Crystal record: Li2SOH2 (P1)

This crystal was modelled from LiOH (Ama2) by replacing 50% of the O by S in an ordered pattern, then rearranging the S and O atoms into a pattern of space group P1.

HSE06: hybrid DFT (VASP), gave the structure
r2SCAN: meta-GGA DFT (VASP), relaxed for itself

Computing times, on virtual CPUs of a shared Intel Xeon server
Method | k-points | One run
HSE06 (VASP) | 3×3×3 | 8.1 min on 16 CPUs
r2SCAN (VASP) | 4×4×4 | 4.1 min on 4 CPUs
mBJ (VASP) | 4×4×4 | 6.5 min on 2 CPUs
DSH (VASP) | 2×2×2 | 1.8 min on 8 CPUs
One run is the wall time to compute the 24-atom cell from scratch, at fixed geometry with those k-points, plus any analysis of its bands, orbitals and charges, which differs between methods. One run of DSH (VASP) leaves out the run for its permittivity. Semilocal runs correct the energies, forces and stresses of HSE06 (VASP) for a coarse k-mesh, and a single run's time leaves them out.

An atom moved by 0.9 Å as the cell relaxed, so its bonds may not be those that it was built with. The formation energy's elemental references include the S8 molecule. The HSE06 k-mesh is coarse, which can put its gap about 0.05 eV off.

The crystal is triclinic (P1). Its primitive cell in POSCAR format:
Li2SOH2
1.0
0.0871 -5.1912 -5.2402
-0.1075 -4.7388 4.8502
-5.4825 4.951 0.3014
H Li S O
8 8 4 4
Direct
0.0322 0.5287 0.656
0.5954 0.0826 0.7584
0.6367 0.5478 0.6933
0.1269 0.0459 0.749
0.456 0.8696 0.2853
0.961 0.3375 0.2058
0.4301 0.4227 0.2857
0.9696 0.8632 0.197
0.5112 0.576 0.028
0.0505 0.0144 0.0152
0.0563 0.5329 0.0602
0.4336 0.961 0.9983
0.2402 0.2333 0.4704
0.775 0.7923 0.517
0.7319 0.1993 0.4877
0.2042 0.7428 0.4987
0.124 0.3953 0.7453
0.6234 0.9005 0.7867
0.6497 0.412 0.7858
0.5854 0.3773 0.2437
0.1065 0.9035 0.7478
0.576 0.8838 0.2672
0.1122 0.3809 0.2573
0.1245 0.8843 0.2601

Band gap (eV): HSE06 gives 4.85, r2SCAN gives 4.15
Formation energy (eV/atom): HSE06 gives −1.179, r2SCAN gives −1.232
Volume per atom (Å³): HSE06 gives 11.44, r2SCAN gives 11.30

In HSE06 the gap is direct in this ordered cell; the valence edge is mainly S p. The hybrid DSH in the program VASP disagrees on the band gap, giving 6.33 eV. BEEF-vdW in the program VASP has no result, as its relaxation didn't settle in 14 steps.

At 0 K, the machine-learned potential MACE-MPA-0 finds no imaginary vibration in a supercell of 48 atoms. In HSE06 another ordering, of space group Pmn21, lies 21 meV/atom lower.